Crystal record: CuCrTe2 (P-4m2)

The starting structure is that of FeSe (P4/nmm), with Fe replaced by equal parts of Cu and Cr and Se replaced by Te in one ordered arrangement.

VASP relaxed the cell in rev-vdW-DF2, with PBE PAW potentials (Cr_pv, Cu, Te), a 500 eV cutoff, Gaussian smearing of 0.1 eV.

Computing times, on virtual CPUs of a shared server
Method | k-points | One run
rev-vdW-DF2 (VASP) | 9×9×6 | 2.5 min on 2 CPUs
One run is the wall time to compute the 4-atom cell from scratch, at fixed geometry with those k-points, plus any analysis of its bands, orbitals and charges, which differs between methods.

The density of states is a broadened average over interpolated bands, and can be 20% or more from the value at the Fermi level itself. The Fermi velocity is from interpolated bands, which at times puts it 10 to 20% too low. Bulk CuCrTe2 was computed with parallel spins. At its relaxed geometry under rev-vdW-DF2, the lower of two antiparallel starts ends about 50 meV per magnetic atom higher, and no other order was tried.

Property | rev-vdW-DF2
Formation energy (eV/atom) | 0.013
Spin moment per atom (μB) | 0.75
Volume per atom (Å³) | 24.42
Density of states at E_F (states/eV per atom) | 0.58
Highest phonon at Γ (cm⁻¹) | 250
Mean Fermi velocity (10⁵ m/s) | 3.2

It has no band gap in rev-vdW-DF2, and the states at the Fermi level are mainly Cr d and Te p.

At 0 K, rev-vdW-DF2 finds no imaginary vibration at the zone centre.

The crystal is tetragonal (P-4m2). Its primitive cell in JSON:
{"lattice_angstrom": [[4.0102, 0.0, 0.0], [0.0, 4.0102, 0.0], [0.0, 0.0, 6.0739]], "species": ["Cr", "Cu", "Te", "Te"], "fractional": [[0.5, 0.5, 0.0], [0.0, 0.0, 0.0], [0.5, 0.0, 0.2813], [0.0, 0.5, 0.7187]]}